Relaxed structures: AlBN2

Biaxial strain was applied to AlBN2 in the (100) plane. Positive strain is tensile. Indices refer to the conventional cell of the ordered crystal (P-4m2). On the cubic axes of the simpler crystal in which B and Al aren't told apart, (100) is of the type {110}. The atoms and the rest of the lattice relaxed, so that the only stress is the imposed one.

AlBN2 (P-4m2), relaxed in PBEsol+D3 (SIESTA):
{"group": "P-4m2", "cell": {"a": 2.796, "c": 4.121}, "sites": [["Al", "1c", 0.5, 0.5, 0.5], ["B", "1a", 0, 0, 0], ["N", "2g", 0, 0.5, 0.2096]]}

AlBN2 (P-4m2), -2% biaxial strain in the (100) plane, relaxed in PBE (VASP):
{"group": "Pmm2", "cell": {"a": 2.757, "b": 2.837, "c": 4.058}, "sites": [["Al", "1d", 0.5, 0.5, 0.5022], ["B", "1a", 0, 0, 0.9995], ["N", "1b", 0, 0.5, 0.2087], ["N", "1c", 0.5, 0, 0.7896]]}

AlBN2 (P-4m2), -2% biaxial strain in the (100) plane, relaxed in r2SCAN (GPAW):
{"group": "Pmm2", "cell": {"a": 2.747, "b": 2.827, "c": 4.036}, "sites": [["Al", "1d", 0.5, 0.5, 0.5022], ["B", "1a", 0, 0, 0.9994], ["N", "1b", 0, 0.5, 0.2096], ["N", "1c", 0.5, 0, 0.7888]]}

AlBN2 (P-4m2), -2% biaxial strain in the (100) plane, relaxed in PBEsol+D3 (SIESTA):
{"group": "Pmm2", "cell": {"a": 2.741, "b": 2.819, "c": 4.036}, "sites": [["Al", "1d", 0.5, 0.5, 0.5022], ["B", "1a", 0, 0, 0.9999], ["N", "1b", 0, 0.5, 0.2082], ["N", "1c", 0.5, 0, 0.7897]]}

AlBN2 (P-4m2), -1% biaxial strain in the (100) plane, relaxed in PBE (VASP):
{"group": "Pmm2", "cell": {"a": 2.785, "b": 2.824, "c": 4.1}, "sites": [["Al", "1d", 0.5, 0.5, 0.501], ["B", "1a", 0, 0, 0.9997], ["N", "1b", 0, 0.5, 0.2094], ["N", "1c", 0.5, 0, 0.7899]]}

AlBN2 (P-4m2), -1% biaxial strain in the (100) plane, relaxed in r2SCAN (GPAW):
{"group": "Pmm2", "cell": {"a": 2.775, "b": 2.814, "c": 4.077}, "sites": [["Al", "1d", 0.5, 0.5, 0.501], ["B", "1a", 0, 0, 0.9997], ["N", "1b", 0, 0.5, 0.2104], ["N", "1c", 0.5, 0, 0.789]]}

AlBN2 (P-4m2), -1% biaxial strain in the (100) plane, relaxed in PBEsol+D3 (SIESTA):
{"group": "Pmm2", "cell": {"a": 2.769, "b": 2.807, "c": 4.077}, "sites": [["Al", "1d", 0.5, 0.5, 0.501], ["B", "1a", 0, 0, 0.9999], ["N", "1b", 0, 0.5, 0.209], ["N", "1c", 0.5, 0, 0.7901]]}

AlBN2 (P-4m2), +1% biaxial strain in the (100) plane, relaxed in PBE (VASP):
{"group": "Pmm2", "cell": {"a": 2.803, "b": 2.841, "c": 4.183}, "sites": [["Al", "1d", 0.5, 0.5, 0.5008], ["B", "1a", 0, 0, 0.9996], ["N", "1b", 0, 0.5, 0.2099], ["N", "1c", 0.5, 0, 0.7896]]}

AlBN2 (P-4m2), +1% biaxial strain in the (100) plane, relaxed in r2SCAN (GPAW):
{"group": "Pmm2", "cell": {"a": 2.793, "b": 2.831, "c": 4.159}, "sites": [["Al", "1d", 0.5, 0.5, 0.5008], ["B", "1a", 0, 0, 0.9996], ["N", "1b", 0, 0.5, 0.211], ["N", "1c", 0.5, 0, 0.7886]]}

AlBN2 (P-4m2), +1% biaxial strain in the (100) plane, relaxed in PBEsol+D3 (SIESTA):
{"group": "Pmm2", "cell": {"a": 2.787, "b": 2.825, "c": 4.16}, "sites": [["Al", "1d", 0.5, 0.5, 0.5009], ["B", "1a", 0, 0, 0.9998], ["N", "1b", 0, 0.5, 0.2095], ["N", "1c", 0.5, 0, 0.7898]]}

AlBN2 (P-4m2), +2% biaxial strain in the (100) plane, relaxed in PBE (VASP):
{"group": "Pmm2", "cell": {"a": 2.794, "b": 2.869, "c": 4.224}, "sites": [["Al", "1d", 0.5, 0.5, 0.5015], ["B", "1a", 0, 0, 0.9992], ["N", "1b", 0, 0.5, 0.21], ["N", "1c", 0.5, 0, 0.7894]]}

AlBN2 (P-4m2), +2% biaxial strain in the (100) plane, relaxed in r2SCAN (GPAW):
{"group": "Pmm2", "cell": {"a": 2.784, "b": 2.859, "c": 4.201}, "sites": [["Al", "1d", 0.5, 0.5, 0.5015], ["B", "1a", 0, 0, 0.9991], ["N", "1b", 0, 0.5, 0.2111], ["N", "1c", 0.5, 0, 0.7883]]}

AlBN2 (P-4m2), +2% biaxial strain in the (100) plane, relaxed in PBEsol+D3 (SIESTA):
{"group": "Pmm2", "cell": {"a": 2.778, "b": 2.853, "c": 4.201}, "sites": [["Al", "1d", 0.5, 0.5, 0.5016], ["B", "1a", 0, 0, 0.9996], ["N", "1b", 0, 0.5, 0.2094], ["N", "1c", 0.5, 0, 0.7894]]}

AlBN2 (P-4m2), +2% biaxial strain in the (100) plane, other dimensions held, relaxed in PBE (VASP):
{"group": "Pmm2", "cell": {"a": 2.813, "b": 2.869, "c": 4.224}, "sites": [["Al", "1d", 0.5, 0.5, 0.5011], ["B", "1a", 0, 0, 0.9993], ["N", "1b", 0, 0.5, 0.2102], ["N", "1c", 0.5, 0, 0.7893]]}

AlBN2 (P-4m2), +2% biaxial strain in the (100) plane, other dimensions held, relaxed in r2SCAN (GPAW):
{"group": "Pmm2", "cell": {"a": 2.803, "b": 2.859, "c": 4.201}, "sites": [["Al", "1d", 0.5, 0.5, 0.5011], ["B", "1a", 0, 0, 0.9993], ["N", "1b", 0, 0.5, 0.2114], ["N", "1c", 0.5, 0, 0.7882]]}

AlBN2 (P-4m2), +2% biaxial strain in the (100) plane, other dimensions held, relaxed in PBEsol+D3 (SIESTA):
{"group": "Pmm2", "cell": {"a": 2.797, "b": 2.853, "c": 4.201}, "sites": [["Al", "1d", 0.5, 0.5, 0.5012], ["B", "1a", 0, 0, 0.9996], ["N", "1b", 0, 0.5, 0.2097], ["N", "1c", 0.5, 0, 0.7894]]}
